Relaxed structures: SrN

Films of SrN were cut with (010) or (110) faces. Each has the bulk's composition, and bare surfaces. The in-plane lattice was held at the bulk's, and all atoms relaxed.

SrN (C2/m), relaxed in r2SCAN:
{"group": "C2/m", "cell": {"a": 13.584, "b": 3.768, "c": 6.73, "beta": 94.82}, "sites": [["N", "4i", 0.023, 0.5, 0.5809], ["N", "4i", 0.2468, 0.5, 0.2493], ["Sr", "4i", 0.1469, 0, 0.4059], ["Sr", "4i", 0.1525, 0.5, 0.8909]]}

SrN (C2/m), relaxed in PBEsol:
{"group": "C2/m", "cell": {"a": 13.405, "b": 3.724, "c": 6.669, "beta": 94.63}, "sites": [["N", "4i", 0.0231, 0.5, 0.5822], ["N", "4i", 0.2477, 0.5, 0.2491], ["Sr", "4i", 0.1465, 0, 0.406], ["Sr", "4i", 0.1511, 0.5, 0.892]]}

SrN (C2/m), relaxed in r2SCAN+rVV10:
{"group": "C2/m", "cell": {"a": 13.472, "b": 3.75, "c": 6.702, "beta": 94.55}, "sites": [["N", "4i", 0.0227, 0.5, 0.5817], ["N", "4i", 0.2473, 0.5, 0.2491], ["Sr", "4i", 0.1464, 0, 0.4065], ["Sr", "4i", 0.1513, 0.5, 0.8927]]}

The (010) surface of SrN (C2/m), 9.3 Å film, relaxed in r2SCAN:
40
Lattice="6.7299 -0.0142 0 -1.117 13.542 0 0 0 20.4465" pbc="T T F"
N 3.832 0.329 6.485
Sr 5.955 2.194 6.455
Sr -0.342 11.334 6.455
N 1.781 13.199 6.485
Sr 3.24 4.783 6.627
Sr 2.373 8.745 6.627
N 1.268 3.44 6.779
N 4.345 10.088 6.779
N 4.642 3.427 8.186
N 0.97 10.101 8.186
Sr 2.435 1.993 8.378
Sr 0.202 4.86 8.401
N 2.245 6.474 8.393
N 3.367 7.053 8.393
Sr 5.411 8.668 8.401
Sr 3.178 11.535 8.378
N 3.865 0.331 10.223
Sr 5.743 2.104 10.223
N 1.265 3.379 10.223
Sr 3.451 4.853 10.223
Sr 2.162 8.675 10.223
N 4.348 10.149 10.223
Sr -0.13 11.424 10.223
N 1.748 13.197 10.223
Sr 0.202 4.86 12.045
Sr 5.411 8.668 12.045
Sr 2.435 1.993 12.069
N 2.245 6.474 12.053
N 3.367 7.053 12.053
Sr 3.178 11.535 12.069
N 4.642 3.427 12.261
N 0.97 10.101 12.261
N 1.268 3.44 13.667
N 4.345 10.088 13.667
Sr 3.24 4.783 13.82
Sr 2.373 8.745 13.82
N 3.832 0.329 13.962
Sr 5.955 2.194 13.991
Sr -0.342 11.334 13.991
N 1.781 13.199 13.962

The (010) surface of SrN (C2/m), 9.3 Å film, relaxed in PBEsol:
40
Lattice="6.6689 -0.0006 0 -1.08 13.3589 0 0 0 20.4465" pbc="T T F"
N 3.81 0.331 6.533
Sr 5.9 2.162 6.495
Sr -0.311 11.197 6.495
N 1.779 13.027 6.533
Sr 3.215 4.723 6.655
Sr 2.373 8.635 6.655
N 1.255 3.4 6.827
N 4.334 9.958 6.827
N 4.599 3.379 8.204
N 0.989 9.979 8.204
Sr 2.417 1.959 8.404
Sr 0.196 4.812 8.424
N 2.231 6.395 8.414
N 3.358 6.963 8.414
Sr 5.392 8.547 8.424
Sr 3.172 11.4 8.404
N 3.842 0.334 10.223
Sr 5.698 2.069 10.223
N 1.251 3.349 10.223
Sr 3.433 4.789 10.223
Sr 2.156 8.569 10.223
N 4.338 10.01 10.223
Sr -0.109 11.289 10.223
N 1.747 13.025 10.223
Sr 2.417 1.959 12.042
Sr 0.196 4.812 12.023
N 2.231 6.395 12.033
N 3.358 6.963 12.033
Sr 5.392 8.547 12.023
Sr 3.172 11.4 12.042
N 4.599 3.379 12.242
N 0.989 9.979 12.242
N 1.255 3.4 13.619
N 4.334 9.958 13.619
Sr 3.215 4.723 13.791
Sr 2.373 8.635 13.791
N 3.81 0.331 13.913
N 1.779 13.027 13.913
Sr 5.9 2.162 13.951
Sr -0.311 11.197 13.951

The (010) surface of SrN (C2/m), 9.3 Å film, relaxed in r2SCAN+rVV10:
40
Lattice="6.7026 0.0047 0 -1.0747 13.4281 0 0 0 20.4465" pbc="T T F"
N 3.821 0.335 6.493
Sr 5.94 2.182 6.459
Sr -0.312 11.251 6.459
N 1.807 13.098 6.493
Sr 3.242 4.757 6.63
Sr 2.386 8.676 6.63
N 1.273 3.418 6.79
N 4.354 10.015 6.79
N 4.635 3.403 8.194
N 0.993 10.03 8.194
Sr 2.439 1.97 8.388
Sr 0.204 4.829 8.411
N 2.25 6.433 8.407
N 3.378 7 8.407
Sr 5.424 8.604 8.411
Sr 3.189 11.463 8.388
N 3.859 0.333 10.223
Sr 5.738 2.082 10.223
N 1.269 3.356 10.223
Sr 3.454 4.813 10.223
Sr 2.174 8.62 10.223
N 4.359 10.076 10.223
Sr -0.11 11.351 10.223
N 1.769 13.1 10.223
Sr 0.204 4.829 12.035
N 2.25 6.433 12.039
N 3.378 7 12.039
Sr 5.424 8.604 12.035
Sr 2.439 1.97 12.059
Sr 3.189 11.463 12.059
N 4.635 3.403 12.252
N 0.993 10.03 12.252
N 1.273 3.418 13.656
N 4.354 10.015 13.656
Sr 3.242 4.757 13.817
Sr 2.386 8.676 13.817
N 3.821 0.335 13.953
Sr 5.94 2.182 13.988
Sr -0.312 11.251 13.988
N 1.807 13.098 13.953

The (110) surface of SrN (C2/m), 9.0 Å film, relaxed in r2SCAN:
20
Lattice="6.7299 -0.0137 0 -0.5585 7.0282 0 0 0 21.2566" pbc="T T F"
Sr 5.444 2.519 6.455
N 3.708 0.871 7.123
N 2.668 0.324 7.271
Sr 0.167 5.694 7.653
N 4.864 4.181 7.968
Sr 2.586 2.881 8.548
Sr 3.579 6.098 9.271
N 1.39 4.794 9.64
Sr 5.858 3.399 10.116
N 3.907 1.806 10.532
N 2.816 1.221 10.725
Sr 0.307 6.656 11.14
N 4.776 5.261 11.617
Sr 2.586 3.957 11.985
Sr 4.138 0.146 12.709
N 1.302 5.873 13.288
Sr 5.998 4.36 13.604
N 4.056 2.702 13.986
N 3.016 2.155 14.134
Sr 1.279 0.508 14.802

The (110) surface of SrN (C2/m), 9.0 Å film, relaxed in PBEsol:
20
Lattice="6.6689 -0.0006 0 -0.54 6.9341 0 0 0 21.2566" pbc="T T F"
Sr 5.476 2.386 6.594
N 3.665 0.85 7.142
N 2.604 0.321 7.288
Sr 0.165 5.611 7.68
N 4.842 4.095 8.011
Sr 2.582 2.833 8.567
Sr 3.554 6.029 9.277
N 1.385 4.738 9.639
Sr 5.824 3.348 10.152
N 3.886 1.785 10.534
N 2.783 1.215 10.723
Sr 0.305 6.585 11.104
N 4.743 5.196 11.618
Sr 2.575 3.904 11.979
Sr 4.087 0.166 12.69
N 1.286 5.839 13.245
Sr 5.963 4.323 13.577
N 4.065 2.678 13.969
N 3.003 2.149 14.114
Sr 1.192 0.613 14.662

The (110) surface of SrN (C2/m), 9.0 Å film, relaxed in r2SCAN+rVV10:
20
Lattice="6.7026 0.0046 0 -0.5374 6.971 0 0 0 21.2566" pbc="T T F"
Sr 5.443 2.519 6.444
N 3.715 0.87 7.122
N 2.674 0.327 7.271
Sr 0.176 5.671 7.664
N 4.859 4.162 7.974
Sr 2.593 2.871 8.543
Sr 3.583 6.071 9.288
N 1.396 4.77 9.646
Sr 5.857 3.374 10.113
N 3.902 1.798 10.534
N 2.803 1.223 10.723
Sr 0.31 6.618 11.143
N 4.772 5.222 11.61
Sr 2.584 3.92 11.968
Sr 4.112 0.149 12.713
N 1.308 5.83 13.282
Sr 5.991 4.32 13.592
N 4.031 2.694 13.986
N 2.99 2.151 14.134
Sr 1.262 0.501 14.813
